Relaxed structures: VFe2C

A uniaxial stress strained VFe2C along [100]. Positive strain is tensile. Indices refer to the conventional cell of the ordered crystal (Pna21). The atoms and the rest of the lattice relaxed, so that the only stress is the imposed one.

VFe2C (Pna21), spin-polarized, relaxed in PBEsol:
{"group": "Pna2_1", "cell": {"a": 5.011, "b": 4.462, "c": 6.622}, "sites": [["C", "4a", 0.1276, 0.4507, 0.2402], ["Fe", "4a", 0.0354, 0.1578, 0.7534], ["Fe", "4a", 0.184, 0.6568, 0.5701], ["V", "4a", 0.1874, 0.6479, 0.9363]]}

VFe2C (Pna21), -0.75% uniaxial strain along [100], spin-polarized, relaxed in PBEsol:
{"group": "Pna2_1", "cell": {"a": 4.974, "b": 4.474, "c": 6.642}, "sites": [["C", "4a", 0.1272, 0.4503, 0.2399], ["Fe", "4a", 0.0352, 0.1587, 0.7536], ["Fe", "4a", 0.1848, 0.6575, 0.5703], ["V", "4a", 0.1881, 0.648, 0.9361]]}

VFe2C (Pna21), -0.75% uniaxial strain along [100], spin-polarized, relaxed in r2SCAN (doubtful):
{"group": "Pna2_1", "cell": {"a": 5.232, "b": 4.592, "c": 6.674}, "sites": [["C", "4a", 0.1271, 0.4433, 0.2487], ["Fe", "4a", 0.0441, 0.1721, 0.7521], ["Fe", "4a", 0.1776, 0.6646, 0.5621], ["V", "4a", 0.1797, 0.659, 0.937]]}

VFe2C (Pna21), -1.5% uniaxial strain along [100], spin-polarized, relaxed in PBEsol:
{"group": "Pna2_1", "cell": {"a": 4.936, "b": 4.486, "c": 6.661}, "sites": [["C", "4a", 0.127, 0.4499, 0.2397], ["Fe", "4a", 0.0349, 0.1596, 0.7539], ["Fe", "4a", 0.1856, 0.6581, 0.5705], ["V", "4a", 0.1889, 0.648, 0.936]]}

VFe2C (Pna21), -1.5% uniaxial strain along [100], spin-polarized, relaxed in r2SCAN (doubtful):
{"group": "Pna2_1", "cell": {"a": 5.192, "b": 4.603, "c": 6.685}, "sites": [["C", "4a", 0.1275, 0.4436, 0.2484], ["Fe", "4a", 0.0436, 0.1723, 0.7523], ["Fe", "4a", 0.1785, 0.6637, 0.5626], ["V", "4a", 0.1807, 0.6585, 0.9366]]}

VFe2C (Pna21), -2.25% uniaxial strain along [100], spin-polarized, relaxed in PBEsol:
{"group": "Pna2_1", "cell": {"a": 4.899, "b": 4.498, "c": 6.679}, "sites": [["C", "4a", 0.1267, 0.4495, 0.2394], ["Fe", "4a", 0.0347, 0.1605, 0.7542], ["Fe", "4a", 0.1864, 0.6585, 0.5706], ["V", "4a", 0.1897, 0.648, 0.9358]]}

VFe2C (Pna21), -2.25% uniaxial strain along [100], spin-polarized, relaxed in r2SCAN (doubtful):
{"group": "Pna2_1", "cell": {"a": 5.152, "b": 4.615, "c": 6.697}, "sites": [["C", "4a", 0.1278, 0.444, 0.2481], ["Fe", "4a", 0.0431, 0.1726, 0.7525], ["Fe", "4a", 0.1794, 0.6628, 0.5632], ["V", "4a", 0.1817, 0.6579, 0.9362]]}

VFe2C (Pna21), -2.25% uniaxial strain along [100], other dimensions held, spin-polarized, relaxed in PBEsol:
{"group": "Pna2_1", "cell": {"a": 4.899, "b": 4.462, "c": 6.622}, "sites": [["C", "4a", 0.1268, 0.4501, 0.2397], ["Fe", "4a", 0.0337, 0.1582, 0.7542], ["Fe", "4a", 0.186, 0.6576, 0.5698], ["V", "4a", 0.1895, 0.6474, 0.9363]]}

VFe2C (Pna21), -2.25% uniaxial strain along [100], other dimensions held, spin-polarized, relaxed in r2SCAN (doubtful):
{"group": "Pna2_1", "cell": {"a": 5.152, "b": 4.58, "c": 6.662}, "sites": [["C", "4a", 0.127, 0.4435, 0.248], ["Fe", "4a", 0.0425, 0.1707, 0.7525], ["Fe", "4a", 0.1799, 0.6623, 0.5629], ["V", "4a", 0.1817, 0.6577, 0.9367]]}
